Relaxed structures: C4H4Cl2HgN2O

Hydrostatic pressure was applied to C4H4Cl2HgN2O. The atoms and the lattice relaxed at each pressure.

C4H4Cl2HgN2O (P21/c), relaxed in HSE06+D3 (VASP):
{"group": "P2_1/c", "cell": {"a": 10.388, "b": 4.321, "c": 17.175, "beta": 90.41}, "sites": [["C", "4e", 0.1783, 0.5681, 0.0264], ["C", "4e", 0.2426, 0.6292, 0.0964], ["C", "4e", 0.335, 0.2279, 0.9857], ["C", "4e", 0.3576, 0.0179, 0.6077], ["Cl", "4e", 0.0167, 0.6445, 0.3499], ["Cl", "4e", 0.341, 0.5201, 0.7728], ["H", "4e", 0.0882, 0.6845, 0.013], ["H", "4e", 0.2041, 0.714, 0.6392], ["H", "4e", 0.4182, 0.512, 0.1587], ["H", "4e", 0.4879, 0.1691, 0.0607], ["Hg", "4e", 0.1831, 0.2076, 0.828], ["N", "4e", 0.2216, 0.1243, 0.4732], ["N", "4e", 0.4016, 0.2115, 0.5532], ["O", "4e", 0.3781, 0.0424, 0.9368]]}

C4H4Cl2HgN2O (P21/c), relaxed in rVV10 (our DFT code):
{"group": "P2_1/c", "cell": {"a": 10.3, "b": 4.188, "c": 17.132, "beta": 91.97}, "sites": [["C", "4e", 0.1696, 0.5807, 0.0259], ["C", "4e", 0.2375, 0.6457, 0.0967], ["C", "4e", 0.3298, 0.2328, 0.9847], ["C", "4e", 0.3561, 0.002, 0.6087], ["Cl", "4e", 0.0076, 0.6795, 0.3443], ["Cl", "4e", 0.3435, 0.5338, 0.773], ["H", "4e", 0.0769, 0.6985, 0.0122], ["H", "4e", 0.1989, 0.6937, 0.6398], ["H", "4e", 0.4191, 0.5306, 0.1604], ["H", "4e", 0.4891, 0.1783, 0.0612], ["Hg", "4e", 0.179, 0.1957, 0.8235], ["N", "4e", 0.2125, 0.1184, 0.4719], ["N", "4e", 0.4006, 0.2001, 0.5532], ["O", "4e", 0.3728, 0.0409, 0.9353]]}

C4H4Cl2HgN2O (P21/c), relaxed in r2SCAN+D3(BJ) (our DFT code):
{"group": "P2_1/c", "cell": {"a": 10.393, "b": 4.136, "c": 17.057, "beta": 92.02}, "sites": [["C", "4e", 0.172, 0.5743, 0.0263], ["C", "4e", 0.2391, 0.6449, 0.0967], ["C", "4e", 0.3314, 0.2305, 0.9853], ["C", "4e", 0.3571, 0.5022, 0.1083], ["Cl", "4e", 0.0125, 0.6785, 0.3453], ["Cl", "4e", 0.3393, 0.5255, 0.7751], ["H", "4e", 0.0798, 0.6885, 0.013], ["H", "4e", 0.2005, 0.694, 0.6396], ["H", "4e", 0.4197, 0.5394, 0.1595], ["H", "4e", 0.4891, 0.1848, 0.0608], ["Hg", "4e", 0.1804, 0.1885, 0.8252], ["N", "4e", 0.215, 0.1252, 0.4728], ["N", "4e", 0.4014, 0.1964, 0.5532], ["O", "4e", 0.3744, 0.0378, 0.9367]]}

C4H4Cl2HgN2O (P21/c), at 1.5 GPa, relaxed in HSE06+D3 (VASP):
{"group": "P2_1/c", "cell": {"a": 10.092, "b": 4.164, "c": 16.638, "beta": 90.04}, "sites": [["C", "4e", 0.1686, 0.0818, 0.4724], ["C", "4e", 0.2364, 0.1543, 0.4018], ["C", "4e", 0.3301, 0.7295, 0.5143], ["C", "4e", 0.3558, 0.0063, 0.3908], ["Cl", "4e", 0.0129, 0.1845, 0.1554], ["Cl", "4e", 0.3493, 0.016, 0.7283], ["H", "4e", 0.0754, 0.1999, 0.4857], ["H", "4e", 0.1974, 0.1789, 0.8583], ["H", "4e", 0.4195, 0.0451, 0.3396], ["H", "4e", 0.4898, 0.6795, 0.4389], ["Hg", "4e", 0.183, 0.6864, 0.6767], ["N", "4e", 0.2123, 0.6234, 0.0265], ["N", "4e", 0.4004, 0.6986, 0.9464], ["O", "4e", 0.3744, 0.5335, 0.5643]]}

C4H4Cl2HgN2O (P21/c), at 1.5 GPa, relaxed in rVV10 (our DFT code):
{"group": "P2_1/c", "cell": {"a": 10.071, "b": 4.095, "c": 16.682, "beta": 90.87}, "sites": [["C", "4e", 0.1637, 0.5929, 0.027], ["C", "4e", 0.2345, 0.668, 0.0977], ["C", "4e", 0.3268, 0.2342, 0.9844], ["C", "4e", 0.3558, 0.5186, 0.109], ["Cl", "4e", 0.0056, 0.7108, 0.3426], ["Cl", "4e", 0.352, 0.5208, 0.7715], ["H", "4e", 0.0687, 0.7117, 0.0141], ["H", "4e", 0.1959, 0.6624, 0.6415], ["H", "4e", 0.4212, 0.5578, 0.1606], ["H", "4e", 0.4908, 0.1856, 0.0606], ["Hg", "4e", 0.1817, 0.1693, 0.8203], ["N", "4e", 0.2065, 0.1176, 0.4723], ["N", "4e", 0.4003, 0.1897, 0.5527], ["O", "4e", 0.3706, 0.0329, 0.934]]}

C4H4Cl2HgN2O (P21/c), at 1.5 GPa, relaxed in r2SCAN+D3(BJ) (our DFT code):
{"group": "P2_1/c", "cell": {"a": 10.131, "b": 4.036, "c": 16.603, "beta": 91.17}, "sites": [["C", "4e", 0.1655, 0.5871, 0.0272], ["C", "4e", 0.2354, 0.6662, 0.0979], ["C", "4e", 0.3282, 0.2323, 0.9848], ["C", "4e", 0.3564, 0.5213, 0.1089], ["Cl", "4e", 0.0095, 0.7076, 0.3429], ["Cl", "4e", 0.348, 0.5146, 0.7731], ["H", "4e", 0.0708, 0.7033, 0.0143], ["H", "4e", 0.1965, 0.6643, 0.6415], ["H", "4e", 0.4214, 0.5643, 0.1602], ["H", "4e", 0.4909, 0.1911, 0.0603], ["Hg", "4e", 0.1822, 0.1662, 0.8213], ["N", "4e", 0.2085, 0.1232, 0.4728], ["N", "4e", 0.401, 0.1867, 0.5527], ["O", "4e", 0.372, 0.0305, 0.9352]]}

C4H4Cl2HgN2O (P21/c), at 3 GPa, relaxed in HSE06+D3 (VASP):
{"group": "P2_1/c", "cell": {"a": 9.903, "b": 4.088, "c": 16.306, "beta": 90.64}, "sites": [["C", "4e", 0.1636, 0.0914, 0.4719], ["C", "4e", 0.2334, 0.1697, 0.4009], ["C", "4e", 0.3277, 0.731, 0.5147], ["C", "4e", 0.3549, 0.0196, 0.3903], ["Cl", "4e", 0.0113, 0.2076, 0.1576], ["Cl", "4e", 0.3547, 0.0121, 0.7292], ["H", "4e", 0.0684, 0.2111, 0.4848], ["H", "4e", 0.1941, 0.1577, 0.8569], ["H", "4e", 0.4205, 0.062, 0.3389], ["H", "4e", 0.4909, 0.6835, 0.439], ["Hg", "4e", 0.1841, 0.6709, 0.6795], ["N", "4e", 0.2074, 0.6216, 0.0265], ["N", "4e", 0.3999, 0.692, 0.9466], ["O", "4e", 0.3727, 0.5288, 0.5655]]}

C4H4Cl2HgN2O (P21/c), at 3 GPa, relaxed in rVV10 (our DFT code):
{"group": "P2_1/c", "cell": {"a": 9.942, "b": 4.027, "c": 16.379, "beta": 90.29}, "sites": [["C", "4e", 0.1605, 0.6008, 0.0273], ["C", "4e", 0.2331, 0.6822, 0.0982], ["C", "4e", 0.3252, 0.235, 0.9838], ["C", "4e", 0.3559, 0.5313, 0.109], ["Cl", "4e", 0.0042, 0.7307, 0.3418], ["Cl", "4e", 0.3567, 0.5125, 0.7706], ["H", "4e", 0.0641, 0.7206, 0.0148], ["H", "4e", 0.1945, 0.6424, 0.6423], ["H", "4e", 0.4228, 0.5746, 0.1605], ["H", "4e", 0.492, 0.1893, 0.0601], ["Hg", "4e", 0.1832, 0.1513, 0.8179], ["N", "4e", 0.2032, 0.1171, 0.4721], ["N", "4e", 0.4003, 0.1837, 0.5521], ["O", "4e", 0.3695, 0.0275, 0.9328]]}

C4H4Cl2HgN2O (P21/c), at 3 GPa, relaxed in r2SCAN+D3(BJ) (our DFT code):
{"group": "P2_1/c", "cell": {"a": 9.999, "b": 3.965, "c": 16.27, "beta": 90.48}, "sites": [["C", "4e", 0.1618, 0.5943, 0.0281], ["C", "4e", 0.2333, 0.6796, 0.0991], ["C", "4e", 0.3264, 0.2321, 0.9847], ["C", "4e", 0.356, 0.5336, 0.1094], ["Cl", "4e", 0.0084, 0.7281, 0.3419], ["Cl", "4e", 0.3538, 0.5048, 0.7723], ["H", "4e", 0.0658, 0.7118, 0.0157], ["H", "4e", 0.1944, 0.6448, 0.6432], ["H", "4e", 0.4225, 0.5812, 0.1607], ["H", "4e", 0.492, 0.1949, 0.06], ["Hg", "4e", 0.184, 0.1485, 0.819], ["N", "4e", 0.205, 0.1234, 0.4731], ["N", "4e", 0.4007, 0.181, 0.5525], ["O", "4e", 0.3706, 0.0235, 0.9343]]}

C4H4Cl2HgN2O (P21/c), at 4.5 GPa, relaxed in HSE06+D3 (VASP):
{"group": "P2_1/c", "cell": {"a": 9.786, "b": 4.017, "c": 16.098, "beta": 90.7}, "sites": [["C", "4e", 0.1604, 0.0986, 0.4718], ["C", "4e", 0.2324, 0.1822, 0.4008], ["C", "4e", 0.3261, 0.7321, 0.5152], ["C", "4e", 0.3555, 0.0304, 0.3905], ["Cl", "4e", 0.0091, 0.2252, 0.1585], ["Cl", "4e", 0.3575, 0.0081, 0.7298], ["H", "4e", 0.0638, 0.219, 0.4844], ["H", "4e", 0.1934, 0.14, 0.8567], ["H", "4e", 0.4228, 0.0757, 0.3391], ["H", "4e", 0.4924, 0.6864, 0.4393], ["Hg", "4e", 0.1845, 0.6567, 0.6818], ["N", "4e", 0.204, 0.6208, 0.0268], ["N", "4e", 0.4001, 0.6868, 0.9471], ["O", "4e", 0.3713, 0.5249, 0.5666]]}

C4H4Cl2HgN2O (P21/c), at 4.5 GPa, relaxed in rVV10 (our DFT code):
{"group": "P2_1/c", "cell": {"a": 9.859, "b": 3.967, "c": 16.153, "beta": 90.02}, "sites": [["C", "4e", 0.1583, 0.1067, 0.4726], ["C", "4e", 0.2321, 0.1921, 0.4015], ["C", "4e", 0.3243, 0.7355, 0.5168], ["C", "4e", 0.356, 0.0401, 0.391], ["Cl", "4e", 0.003, 0.2449, 0.1586], ["Cl", "4e", 0.3599, 0.0061, 0.7301], ["H", "4e", 0.0609, 0.2275, 0.4848], ["H", "4e", 0.1934, 0.1283, 0.857], ["H", "4e", 0.424, 0.086, 0.3394], ["H", "4e", 0.4931, 0.6918, 0.4403], ["Hg", "4e", 0.1843, 0.6377, 0.6841], ["N", "4e", 0.201, 0.6166, 0.0282], ["N", "4e", 0.4005, 0.6794, 0.9485], ["O", "4e", 0.3689, 0.5229, 0.5684]]}

C4H4Cl2HgN2O (P21/c), at 4.5 GPa, relaxed in r2SCAN+D3(BJ) (our DFT code):
{"group": "P2_1/c", "cell": {"a": 9.9, "b": 3.901, "c": 16.073, "beta": 90.36}, "sites": [["C", "4e", 0.1594, 0.6008, 0.028], ["C", "4e", 0.2323, 0.6899, 0.0992], ["C", "4e", 0.3254, 0.2333, 0.9839], ["C", "4e", 0.3563, 0.5424, 0.1093], ["Cl", "4e", 0.0063, 0.7419, 0.3415], ["Cl", "4e", 0.3566, 0, 0.2714], ["H", "4e", 0.0622, 0.7193, 0.0158], ["H", "4e", 0.1934, 0.6304, 0.6437], ["H", "4e", 0.424, 0.5924, 0.1607], ["H", "4e", 0.4934, 0.1969, 0.0596], ["Hg", "4e", 0.1845, 0.1363, 0.817], ["N", "4e", 0.2026, 0.1222, 0.4725], ["N", "4e", 0.4011, 0.1765, 0.5519], ["O", "4e", 0.37, 0.0203, 0.9329]]}

C4H4Cl2HgN2O (P21/c), at 6 GPa, relaxed in HSE06+D3 (VASP):
{"group": "P2_1/c", "cell": {"a": 9.69, "b": 3.97, "c": 15.881, "beta": 91.0}, "sites": [["C", "4e", 0.158, 0.1044, 0.4717], ["C", "4e", 0.2312, 0.1916, 0.4005], ["C", "4e", 0.3249, 0.7325, 0.5156], ["C", "4e", 0.3555, 0.0385, 0.3903], ["Cl", "4e", 0.008, 0.2393, 0.1593], ["Cl", "4e", 0.3602, 0.004, 0.7302], ["H", "4e", 0.0604, 0.2259, 0.4842], ["H", "4e", 0.1922, 0.1268, 0.856], ["H", "4e", 0.4239, 0.0862, 0.3389], ["H", "4e", 0.4934, 0.6885, 0.4395], ["Hg", "4e", 0.1853, 0.6446, 0.6835], ["N", "4e", 0.2015, 0.62, 0.027], ["N", "4e", 0.4001, 0.6831, 0.9475], ["O", "4e", 0.3704, 0.5209, 0.5675]]}

C4H4Cl2HgN2O (P21/c), at 6 GPa, relaxed in rVV10 (our DFT code):
{"group": "P2_1/c", "cell": {"a": 9.804, "b": 3.912, "c": 15.969, "beta": 90.16}, "sites": [["C", "4e", 0.1567, 0.1111, 0.4726], ["C", "4e", 0.2314, 0.1996, 0.4012], ["C", "4e", 0.3236, 0.7355, 0.5175], ["C", "4e", 0.3562, 0.0469, 0.391], ["Cl", "4e", 0.0018, 0.2442, 0.6586], ["Cl", "4e", 0.3623, 0.0006, 0.7306], ["H", "4e", 0.0587, 0.2329, 0.4846], ["H", "4e", 0.1928, 0.1173, 0.8563], ["H", "4e", 0.4251, 0.0951, 0.3394], ["H", "4e", 0.494, 0.6936, 0.4406], ["Hg", "4e", 0.1849, 0.6267, 0.6858], ["N", "4e", 0.1995, 0.6166, 0.0287], ["N", "4e", 0.4008, 0.6761, 0.949], ["O", "4e", 0.3685, 0.5188, 0.5694]]}

C4H4Cl2HgN2O (P21/c), at 6 GPa, relaxed in r2SCAN+D3(BJ) (our DFT code):
{"group": "P2_1/c", "cell": {"a": 9.838, "b": 3.852, "c": 15.859, "beta": 90.08}, "sites": [["C", "4e", 0.1577, 0.6051, 0.0283], ["C", "4e", 0.2315, 0.6975, 0.0998], ["C", "4e", 0.3246, 0.2327, 0.9836], ["C", "4e", 0.3564, 0.5493, 0.1096], ["Cl", "4e", 0.0054, 0.7464, 0.8412], ["Cl", "4e", 0.3595, 0.0066, 0.2711], ["H", "4e", 0.06, 0.7249, 0.0163], ["H", "4e", 0.1927, 0.619, 0.6446], ["H", "4e", 0.4249, 0.602, 0.1609], ["H", "4e", 0.4942, 0.1986, 0.0594], ["Hg", "4e", 0.1854, 0.1244, 0.8154], ["N", "4e", 0.2009, 0.1226, 0.4723], ["N", "4e", 0.4012, 0.1736, 0.5516], ["O", "4e", 0.3693, 0.0149, 0.9322]]}
